Relaxed structures: Ta3AlC2

In Ta3AlC2, every Ta atom was replaced by Ti, V, Nb or Hf. Each began in the structure of Ta3AlC2, and the atoms and the lattice relaxed within its symmetry.

Hf3AlC2 (P63/mmc), held on the lattice of Ta3AlC2, relaxed in r2SCAN (VASP):
{"group": "P6_3/mmc", "cell": {"a": 3.091, "c": 19.205}, "sites": [["Al", "2b", 0, 0, 0.25], ["C", "4f", "1/3", "2/3", 0.5712], ["Hf", "2a", 0, 0, 0], ["Hf", "4f", "1/3", "2/3", 0.1339]]}

Hf3AlC2 (P63/mmc), held on the lattice of Ta3AlC2, relaxed in PBEsol (VASP):
{"group": "P6_3/mmc", "cell": {"a": 3.077, "c": 19.127}, "sites": [["Al", "2b", 0, 0, 0.25], ["C", "4f", "1/3", "2/3", 0.5711], ["Hf", "2a", 0, 0, 0], ["Hf", "4f", "1/3", "2/3", 0.1338]]}
